Relaxed structures: La3Y2LuO9

One point defect at a time was put into La3Y2LuO9: Y vacancy (site 1 of 2); Lu-on-Y antisite (site 1 of 2); La vacancy (site 2 of 3). The perfect cell has 30 atoms. Its lattice was held, and the atoms relaxed.

La3Y2LuO9 (P3m1), relaxed in r2SCAN:
{"group": "P3m1", "cell": {"a": 6.113, "c": 9.457}, "sites": [["La", "1a", 0, 0, 0.1707], ["La", "1c", "2/3", "1/3", 0.1696], ["La", "1c", "2/3", "1/3", 0.8268], ["Lu", "1a", 0, 0, 0.5042], ["O", "3d", 0.3201, 0.1601, 0.659], ["O", "3d", 0.3242, 0.1621, 0.9931], ["O", "3d", 0.3348, 0.1674, 0.3475], ["Y", "1a", 0, 0, 0.8274], ["Y", "1c", "2/3", "1/3", 0.502]]}

La3Y2LuO9 (P3m1), relaxed in PBEsol:
{"group": "P3m1", "cell": {"a": 6.071, "c": 9.394}, "sites": [["La", "1a", 0, 0, 0.8292], ["La", "1c", "2/3", "1/3", 0.1731], ["La", "1c", "2/3", "1/3", 0.8307], ["Lu", "1a", 0, 0, 0.496], ["O", "3d", 0.3206, 0.1603, 0.3407], ["O", "3d", 0.3242, 0.1621, 0.0067], ["O", "3d", 0.3352, 0.1676, 0.6529], ["Y", "1a", 0, 0, 0.1723], ["Y", "1c", "2/3", "1/3", 0.4979]]}

La3Y2LuO9 (P3m1), relaxed in r2SCAN+D3(BJ):
{"group": "P3m1", "cell": {"a": 6.095, "c": 9.446}, "sites": [["La", "1a", 0, 0, 0.1707], ["La", "1c", "2/3", "1/3", 0.1697], ["La", "1c", "2/3", "1/3", 0.8268], ["Lu", "1a", 0, 0, 0.504], ["O", "3d", 0.3202, 0.1601, 0.659], ["O", "3d", 0.3242, 0.1621, 0.9931], ["O", "3d", 0.3347, 0.1674, 0.3476], ["Y", "1a", 0, 0, 0.8273], ["Y", "1c", "2/3", "1/3", 0.5022]]}

A neutral Y vacancy (site 1 of 2) in La3Y2LuO9 (P3m1), 30-atom cell, spin-polarized, relaxed in r2SCAN:
29
Lattice="6.1132 0 0 -3.0566 5.2942 0 0 0 18.9142" pbc="T T T"
La 6.067 0.022 1.522
La 3.011 1.787 2.03
O 4.681 0.805 3.195
O 1.33 0.856 3.191
O 3.009 3.708 3.19
Lu 3.057 5.29 4.757
O 1.507 0.491 6.305
O 3.388 3.74 6.306
O 4.846 0.725 6.361
La 3.175 1.694 7.417
Y -3.004 5.261 7.94
O 1.505 0.875 9.403
O 4.591 0.877 9.363
O 3.049 3.55 9.403
La 3.036 1.774 10.899
La 6.088 0.012 11.078
O 1.491 0.892 12.754
O 4.563 0.892 12.755
O 3.027 3.553 12.754
Lu 6.08 0.016 14.203
Y 3.024 1.781 14.179
O 1.435 0.866 15.687
O 4.607 0.866 15.686
O 3.021 3.613 15.687
Y 6.075 0.018 17.254
La 3.018 1.783 17.394
O 1.441 0.875 18.822
O 4.592 0.872 18.811
O 3.02 3.602 18.822

A neutral Y vacancy (site 1 of 2) in La3Y2LuO9 (P3m1), 30-atom cell, spin-polarized, relaxed in PBEsol (doubtful):
29
Lattice="6.0713 0 0 -3.0356 5.2579 0 0 0 18.7876" pbc="T T T"
La 6.043 0.013 1.532
La 3.013 1.763 1.994
O 1.346 0.809 3.127
O 4.688 0.793 3.123
O 3.009 3.683 3.127
Lu -3.023 5.248 4.719
O 1.482 0.539 6.266
O 4.799 0.731 6.298
O 3.308 3.701 6.266
La 3.131 1.694 7.395
Y -2.994 5.231 7.875
O 1.491 0.873 9.339
O 4.55 0.876 9.298
O 3.023 3.525 9.339
La 3.01 1.764 10.848
La 6.041 0.014 11.008
O 1.477 0.888 12.667
O 4.527 0.889 12.669
O 3.002 3.53 12.667
Lu 6.037 0.017 14.113
Y 3.001 1.77 14.095
O 1.433 0.866 15.604
O 4.567 0.865 15.604
O 3 3.579 15.604
Y 6.036 0.017 17.136
La 3.002 1.769 17.273
O 1.441 0.864 18.711
O 4.565 0.866 18.706
O 3.005 3.573 18.711

A neutral Y vacancy (site 1 of 2) in La3Y2LuO9 (P3m1), 30-atom cell, spin-polarized, relaxed in r2SCAN+D3(BJ):
29
Lattice="6.0949 0 0 -3.0474 5.2783 0 0 0 18.8925" pbc="T T T"
La 6.048 0.023 1.521
La 2.999 1.783 2.015
O 4.663 0.807 3.197
O 1.326 0.857 3.19
O 2.994 3.695 3.189
Lu 3.047 5.275 4.751
O 1.507 0.485 6.295
O 3.383 3.727 6.296
O 4.831 0.725 6.353
La 3.161 1.692 7.415
Y -2.994 5.245 7.93
O 1.503 0.874 9.389
O 4.578 0.873 9.351
O 3.04 3.536 9.389
La 3.028 1.768 10.892
La 6.071 0.011 11.064
O 1.487 0.889 12.739
O 4.55 0.889 12.74
O 3.019 3.542 12.739
Lu 6.063 0.015 14.186
Y 3.015 1.775 14.166
O 1.432 0.864 15.669
O 4.593 0.864 15.668
O 3.012 3.601 15.669
Y 6.057 0.018 17.234
La 3.008 1.778 17.37
O 1.438 0.874 18.803
O 4.576 0.871 18.792
O 3.01 3.59 18.803

A neutral Lu-on-Y antisite (site 1 of 2) in La3Y2LuO9 (P3m1), 30-atom cell, relaxed in r2SCAN:
30
Lattice="6.1132 0 0 -3.0566 5.2942 0 0 0 18.9142" pbc="T T T"
La 0 0 1.627
La 3.057 1.765 1.62
O 1.55 0.895 3.308
O 4.563 0.895 3.308
O 3.057 3.504 3.308
Lu 3.057 1.765 4.74
Lu 0 0 4.769
O 1.481 0.855 6.211
O 4.632 0.855 6.211
O 3.057 3.583 6.211
Y 0 0 7.818
La 3.057 1.765 7.799
O 1.483 0.856 9.382
O 4.63 0.856 9.382
O 3.057 3.581 9.382
La 0 0 11.068
La 3.057 1.765 11.05
O 1.535 0.887 12.741
O 4.578 0.887 12.741
O 3.057 3.521 12.741
Lu 0 0 14.226
Y 3.057 1.765 14.203
O 1.469 0.848 15.694
O 4.644 0.848 15.694
O 3.057 3.598 15.694
Y 0 0 17.289
La 3.057 1.765 17.285
O 1.483 0.856 18.861
O 4.631 0.856 18.861
O 3.057 3.582 18.861

A neutral Lu-on-Y antisite (site 1 of 2) in La3Y2LuO9 (P3m1), 30-atom cell, relaxed in PBEsol:
30
Lattice="6.0713 0 0 -3.0356 5.2579 0 0 0 18.7876" pbc="T T T"
La 0 0 1.617
La 3.036 1.753 1.605
O 1.54 0.889 3.28
O 4.531 0.889 3.28
O 3.036 3.48 3.28
Lu 0 0 4.736
Lu 3.036 1.753 4.709
O 1.472 0.85 6.174
O 4.599 0.85 6.174
O 3.036 3.558 6.174
La 3.036 1.753 7.749
Y 0 0 7.768
O 1.473 0.85 9.321
O 4.598 0.85 9.321
O 3.036 3.557 9.321
La 0 0 10.994
La 3.036 1.753 10.974
O 1.527 0.882 12.651
O 4.544 0.882 12.651
O 3.036 3.495 12.651
Lu 0 0 14.13
Y 3.036 1.753 14.109
O 1.461 0.843 15.592
O 4.61 0.843 15.592
O 3.036 3.571 15.592
Y 0 0 17.175
La 3.036 1.753 17.17
O 1.473 0.85 18.735
O 4.599 0.85 18.735
O 3.036 3.557 18.735

A neutral Lu-on-Y antisite (site 1 of 2) in La3Y2LuO9 (P3m1), 30-atom cell, relaxed in r2SCAN+D3(BJ):
30
Lattice="6.0949 0 0 -3.0474 5.2783 0 0 0 18.8925" pbc="T T T"
La 0 0 1.625
La 3.047 1.759 1.619
O 1.545 0.892 3.305
O 4.549 0.892 3.305
O 3.047 3.494 3.305
Lu 3.047 1.759 4.736
Lu 0 0 4.762
O 1.477 0.853 6.204
O 4.618 0.853 6.204
O 3.047 3.572 6.204
Y 0 0 7.808
La 3.047 1.759 7.79
O 1.479 0.854 9.371
O 4.616 0.854 9.371
O 3.047 3.571 9.371
La 3.047 1.759 11.038
La 0 0 11.055
O 1.531 0.884 12.727
O 4.564 0.884 12.727
O 3.047 3.511 12.727
Lu 0 0 14.209
Y 3.047 1.759 14.189
O 1.465 0.846 15.676
O 4.63 0.846 15.676
O 3.047 3.587 15.676
Y 0 0 17.268
La 3.047 1.759 17.265
O 1.478 0.853 18.839
O 4.617 0.853 18.839
O 3.047 3.571 18.839

A neutral La vacancy (site 2 of 3) in La3Y2LuO9 (P3m1), 30-atom cell, spin-polarized, relaxed in PBEsol:
29
Lattice="6.0713 0 0 -3.0356 5.2579 0 0 0 18.7876" pbc="T T T"
La 3.036 1.753 1.622
O 1.597 0.922 3.372
O 4.474 0.922 3.372
O 3.036 3.414 3.372
Lu 0 0 4.473
Y 3.036 1.753 4.793
O 1.449 0.837 6.231
O 4.622 0.837 6.231
O 3.036 3.585 6.231
Y 0 0 7.707
La 3.036 1.753 7.8
O 1.482 0.856 9.344
O 4.589 0.856 9.344
O 3.036 3.546 9.344
La 0 0 10.988
La 3.036 1.753 10.987
O 1.525 0.88 12.651
O 4.547 0.88 12.651
O 3.036 3.497 12.651
Y 3.036 1.753 14.096
Lu 0 0 14.167
O 1.459 0.842 15.549
O 4.612 0.842 15.549
O 3.036 3.573 15.549
La 3.036 1.753 17.129
Y 0 0 17.388
O 1.566 0.904 18.599
O 4.505 0.904 18.599
O 3.036 3.45 18.599

A neutral La vacancy (site 2 of 3) in La3Y2LuO9 (P3m1), 30-atom cell, spin-polarized, relaxed in r2SCAN+D3(BJ):
29
Lattice="6.0949 0 0 -3.0474 5.2783 0 0 0 18.8925" pbc="T T T"
La 3.047 1.759 1.626
O 1.601 0.924 3.392
O 4.494 0.924 3.392
O 3.047 3.43 3.392
Lu 0 0 4.508
Y 3.047 1.759 4.822
O 1.448 0.836 6.257
O 4.646 0.836 6.257
O 3.047 3.606 6.257
Y 0 0 7.763
La 3.047 1.759 7.853
O 1.487 0.858 9.392
O 4.608 0.858 9.392
O 3.047 3.561 9.392
La 0 0 11.053
La 3.047 1.759 11.058
O 1.529 0.883 12.73
O 4.566 0.883 12.73
O 3.047 3.513 12.73
Lu 0 0 14.239
Y 3.047 1.759 14.175
O 1.462 0.844 15.638
O 4.633 0.844 15.638
O 3.047 3.591 15.638
La 3.047 1.759 17.23
Y 0 0 17.464
O 1.567 0.904 18.698
O 4.528 0.904 18.698
O 3.047 3.469 18.698
